Relaxed structures: ScCd3

The outermost plane of Cd on both faces of a (0001) film of ScCd3 was replaced by Mg, Zn or Hg. The film has 12 atoms in its cell. They relaxed, at the in-plane lattice that an earlier step gave it.

A (0001) film of ScCd3, about 7 Å thick, relaxed in PBE (GPAW):
12
Lattice="6.4087 0 0 -3.2044 5.5501 0 0 0 17.9028" pbc="T T F"
Cd 1.553 0.897 6.415
Cd 4.855 0.897 6.415
Cd 3.204 3.756 6.415
Sc 0 3.7 6.544
Cd 0 1.852 8.951
Sc 3.204 1.85 8.951
Cd -1.601 4.624 8.951
Cd 1.601 4.624 8.951
Sc 0 3.7 11.359
Cd 1.553 0.897 11.487
Cd 4.855 0.897 11.487
Cd 3.204 3.756 11.487

A (0001) film of ScCd3, about 7 Å thick, with Mg for the outermost Cd, relaxed in PBE (GPAW):
12
Lattice="6.4087 0 0 -3.2044 5.5501 0 0 0 18.1089" pbc="T T F"
Mg 1.562 0.902 6.454
Mg 4.847 0.902 6.454
Mg 3.204 3.746 6.454
Sc 0 3.7 6.762
Cd 0 1.785 9.054
Sc 3.204 1.85 9.054
Cd -1.658 4.658 9.054
Cd 1.658 4.658 9.054
Sc 0 3.7 11.347
Mg 1.562 0.902 11.655
Mg 4.847 0.902 11.655
Mg 3.204 3.746 11.655

A (0001) film of ScCd3, about 7 Å thick, with Zn for the outermost Cd, relaxed in PBE (GPAW):
12
Lattice="6.4087 0 0 -3.2044 5.5501 0 0 0 18.1089" pbc="T T F"
Zn 1.427 0.824 6.743
Zn 4.981 0.824 6.743
Sc 0 3.7 6.674
Zn 3.204 3.902 6.743
Cd 0 1.875 9.054
Sc 3.204 1.85 9.054
Cd -1.581 4.613 9.054
Cd 1.581 4.613 9.054
Zn 1.427 0.824 11.366
Zn 4.981 0.824 11.366
Sc 0 3.7 11.435
Zn 3.204 3.902 11.366

A (0001) film of ScCd3, about 7 Å thick, with Hg for the outermost Cd, relaxed in PBE (GPAW):
12
Lattice="6.4087 0 0 -3.2044 5.5501 0 0 0 18.1089" pbc="T T F"
Hg 1.572 0.908 6.509
Hg 4.836 0.908 6.509
Hg 3.204 3.734 6.509
Sc 0 3.7 6.597
Cd 0 1.874 9.054
Sc 3.204 1.85 9.054
Cd -1.581 4.613 9.054
Cd 1.581 4.613 9.054
Sc 0 3.7 11.512
Hg 1.572 0.908 11.6
Hg 4.836 0.908 11.6
Hg 3.204 3.734 11.6
